Computed properties of CsO2I (C2/c)

CsO2I was modelled from NaO2Cl (C2/c) by replacing Cl by I, then replacing Na by Cs.

How was it computed?
Structure relaxed by PBEsol in the program VASP. Also run on that structure: the hybrid HSE06 (Quantum ESPRESSO). Relaxed separately: the machine-learned potential MACE-MPA-0.

Computing times, on virtual CPUs of a shared Intel Xeon server
Method | k-points | One run
PBEsol (VASP) | 6×6×4 | not given
MGGAC (VASP) | 6×6×4 | not given
r2SCAN (VASP) | 6×6×4 | not given
HSE06 (Quantum ESPRESSO) | 3×3×2 | 5.7 min on 16 CPUs
HSEsol (VASP) | 3×3×2 | not given
HSE06+BSE (VASP) | 7×7×5 | not given
MACE-MPA-0 | n/a | under 1 s on 1 CPU
One run is the wall time to compute the 8-atom cell from scratch, at fixed geometry with those k-points, plus any analysis of its bands, orbitals and charges, which differs between methods. The time of a method with +BSE in its name includes its semilocal bands and screening, but not the run whose gap it borrows.

An atom moved by 1.4 Å as the cell relaxed, so its bonds may not be those that it was built with. The HSE06 k-mesh misses a band edge, which was reached by a step of 0.14 eV along the PBEsol bands. Spin-orbit coupling is left out of the properties listed below, though the crystal holds I. The formation energy's elemental references include the I2 molecule. Optical values are for the mean permittivity over polarisations, from direct transitions, broadened by 0.1 eV or more, and lack excitons, local fields and phonons. They have a k-mesh of their own (10×10×6), which can leave them a few per cent off. For HSE06 they come from the transitions of PBEsol, all moved by the difference between the direct gaps, which can jump by a few tenths of an eV where that gap changes its k-point or its bands. The onset of absorption is not the band gap. In tests on known crystals, it was typically 23% too low in PBEsol and 8% too low in r2SCAN, but 9% too high with the hybrid HSE06.

Where are the atoms?
The crystal is monoclinic (C2/c). Its primitive cell in POSCAR format:
CsO2I
1.0
3.7607 -3.8102 -0.0275
3.7607 3.8102 -0.0275
-3.3661 0 6.398
O Cs I
4 2 2
Direct
0.7094 0.326 0.0581
0.2906 0.674 0.9419
0.674 0.2906 0.4419
0.326 0.7094 0.5581
0.9459 0.0541 0.75
0.0541 0.9459 0.25
0.4691 0.5309 0.75
0.5309 0.4691 0.25

What does the calculation predict?
Property | Method and value
Band gap (eV) | PBEsol gives 1.41, HSE06 gives 2.97
Formation energy (eV/atom) | PBEsol gives −0.950, MACE-MPA-0 gives −0.985
Volume per atom (Å³) | PBEsol gives 22.83, MACE-MPA-0 gives 25.39
Onset of strong absorption (10 per μm), in eV | PBEsol gives 3.60, HSE06 gives 5.12

In PBEsol the gap is indirect; the valence edge is mainly O p and I p; the conduction edge is mainly O p and I p. Excitons were added by the Bethe-Salpeter equation (HSE06+BSE, in VASP), on r2SCAN bands moved rigidly to the gap of HSE06. In tests, such excitons' binding energies lay 10 to 90% above those of published calculations. The ions are held still. In a polar crystal their screening weakens the real binding, at times severalfold if it is well under 1 eV. In HSE06+BSE, the lowest direct exciton's binding energy is 1.38 eV. The binding energy counts from the smallest direct gap, and that exciton is dark or weak.

What is known of its stability?
At 0 K, PBEsol finds almost no stiffness against one strain, though local-orbital PBEsol in the program SIESTA finds no imaginary vibration at the zone centre.